Relaxed structures: Mo6InS8

Biaxial strain was applied to Mo6InS8 in the (0001) plane. Positive strain is tensile. Indices refer to the conventional cell of the ordered crystal (R-3). The atoms and the rest of the lattice relaxed, so that the only stress is the imposed one.

Mo6InS8 (R-3), relaxed in PBEsol:
{"group": "R-3", "cell": {"a": 9.207, "c": 10.981}, "sites": [["In", "3a", 0, 0, 0], ["Mo", "18f", 0.0175, 0.8401, 0.398], ["S", "6c", 0, 0, 0.2349], ["S", "18f", 0.009, 0.6259, 0.2539]]}

Mo6InS8 (R-3), -0.75% biaxial strain in the (0001) plane, relaxed in PBEsol:
{"group": "R-3", "cell": {"a": 9.138, "c": 11.085}, "sites": [["In", "3a", 0, 0, 0], ["Mo", "18f", 0.0172, 0.8392, 0.3985], ["S", "6c", 0, 0, 0.2364], ["S", "18f", 0.0072, 0.6263, 0.2528]]}

Mo6InS8 (R-3), -1.5% biaxial strain in the (0001) plane, relaxed in PBEsol:
{"group": "R-3", "cell": {"a": 9.069, "c": 11.206}, "sites": [["In", "3a", 0, 0, 0], ["Mo", "18f", 0.0169, 0.1786, 0.399], ["S", "6c", 0, 0, 0.2382], ["S", "18f", 0.0056, 0.3785, 0.2515]]}

Mo6InS8 (R-3), -2.25% biaxial strain in the (0001) plane, relaxed in PBEsol:
{"group": "R-3", "cell": {"a": 9.0, "c": 11.324}, "sites": [["In", "3a", 0, 0, 0], ["Mo", "18f", 0.0166, 0.1793, 0.3994], ["S", "6c", 0, 0, 0.24], ["S", "18f", 0.004, 0.3761, 0.2502]]}

Mo6InS8 (R-3), -2.25% biaxial strain in the (0001) plane, other dimensions held, relaxed in PBEsol:
{"group": "R-3", "cell": {"a": 9.0, "c": 10.981}, "sites": [["In", "3a", 0, 0, 0], ["Mo", "18f", 0.0188, 0.8385, 0.3978], ["S", "6c", 0, 0, 0.2344], ["S", "18f", 0.0014, 0.6217, 0.2518]]}
